Crystal record: Pb3Ge3S3TeSe2 (Cm)

This crystal was derived from SnGeSTe (Cm; itself made from GeTe by substitution) by replacing 66.7% of the Te by Se in an ordered pattern, then replacing Sn by Pb.

How was it computed?
r2SCAN: meta-GGA DFT (our DFT code), gave the structure
HSE06: hybrid DFT (VASP), at the r2SCAN geometry
PBEsol: plane-wave DFT (our DFT code), relaxed for itself

Computing times, on virtual CPUs of a shared Intel Xeon server
Method | k-points | One run
r2SCAN (our DFT code) | 5×5×4 | 3.8 min on 2 CPUs
PBEsol (our DFT code) | 5×5×4 | 3.8 min on 1 CPU
r2SCAN+rVV10 (our DFT code) | 5×5×4 | 1.7 min on 2 CPUs
HSE06 (VASP) | 3×3×3 | not given
One run is the wall time to compute the 12-atom cell from scratch, at fixed geometry with those k-points, plus any analysis of its bands, orbitals and charges, which differs between methods.

Spin-orbit coupling is left out of the properties listed below, though the crystal holds Pb and Te. The formation energy's elemental references include the S8 molecule.

Where are the atoms?
The crystal is monoclinic (Cm). Its primitive cell in extended XYZ format, in Å:
12
Lattice="7.1229 0.0019 -0.1545 -3.5631 -6.1691 0.0796 -1.3445 2.058 -7.1212" pbc="T T T"
S -0.047 -4.181 -5.314
S 3.494 -1.969 -5.404
S 0.057 -0.009 -5.318
Ge 0.17 -3.991 -0.056
Ge 2.39 -0.123 -7.145
Ge 7.081 0 -0.207
Pb -2.363 -4.108 -3.804
Pb 1.198 -2.064 -3.846
Pb 4.774 0.001 -3.924
Se 2.434 -4.124 -1.421
Se -1.102 -2.055 -1.345
Te 2.428 0.025 -1.524

What is known of its stability?
The polar vibrations of monochalcogenides of Ge, Sn or Pb are sensitive to the pseudopotential, the basis and, with a narrow gap or none, the k-mesh. Under one functional, two programs can differ on them by tens of cm⁻¹, and even on whether the cell is stable, so a difference between methods needn't come from the functional. At 0 K, r2SCAN finds no imaginary vibration at the zone centre, though the machine-learned potential SevenNet-l3i5 finds a vibration that is very soft or unstable.

What does the calculation predict?
Property | r2SCAN | HSE06 | PBEsol
Band gap (eV) | 0.80 | 1.00 | 0.19
Formation energy (eV/atom) | −0.365 | n/a | −0.347
Volume per atom (Å³) | 26.18 | n/a | 24.54
Bulk modulus (GPa) | n/a | n/a | 46

AK13 in the program VASP disagrees on the band gap, giving 1.48 eV.